Relaxed structures: Mn2PtNi

Films of Mn2PtNi with (110) faces were cut to different thicknesses. Each has the bulk's composition, and bare surfaces. Indices refer to the conventional cell of the ordered crystal (Pmmm). The in-plane lattice was held at the bulk's, and all atoms relaxed.

The (110) surface of Mn2PtNi (Pmmm), 4.2 Å film, relaxed in LDA (VASP) (doubtful):
8
Lattice="4.9741 0 0 0 4.4086 0 0 0 15.0789" pbc="T T F"
Ni 0 0.719 6.482
Pt 2.487 0.797 6.491
Mn 1.046 2.879 6.628
Mn 3.928 2.879 6.628
Mn 1.046 1.519 8.451
Mn 3.928 1.519 8.451
Pt 2.487 3.601 8.588
Ni 0 3.68 8.597

The (110) surface of Mn2PtNi (Pmmm), 6.2 Å film, relaxed in LDA (VASP) (doubtful):
12
Lattice="4.9741 0 0 0 4.4086 0 0 0 17.1578" pbc="T T F"
Ni 0 0.711 6.53
Pt 2.487 0.837 6.515
Mn 1.048 2.889 6.591
Mn 3.926 2.889 6.591
Mn 1.026 1.463 8.579
Mn 3.948 1.463 8.579
Ni 0 3.667 8.579
Pt 2.487 3.667 8.579
Mn 1.048 0.037 10.566
Mn 3.926 0.037 10.566
Pt 2.487 2.089 10.643
Ni 0 2.214 10.627

The (110) surface of Mn2PtNi (Pmmm), 8.3 Å film, relaxed in LDA (VASP) (doubtful):
16
Lattice="4.9741 0 0 0 4.4086 0 0 0 19.2367" pbc="T T F"
Ni 0 0.753 6.483
Pt 2.487 0.853 6.488
Mn 1.045 2.93 6.612
Mn 3.929 2.93 6.612
Mn 1.048 1.582 8.448
Mn 3.926 1.582 8.448
Ni 0 3.764 8.644
Pt 2.487 3.793 8.659
Ni 0 2.097 10.593
Pt 2.487 2.068 10.578
Mn 1.048 4.279 10.789
Mn 3.926 4.279 10.789
Mn 1.045 2.931 12.625
Mn 3.929 2.931 12.625
Pt 2.487 0.6 12.748
Ni 0 0.699 12.753
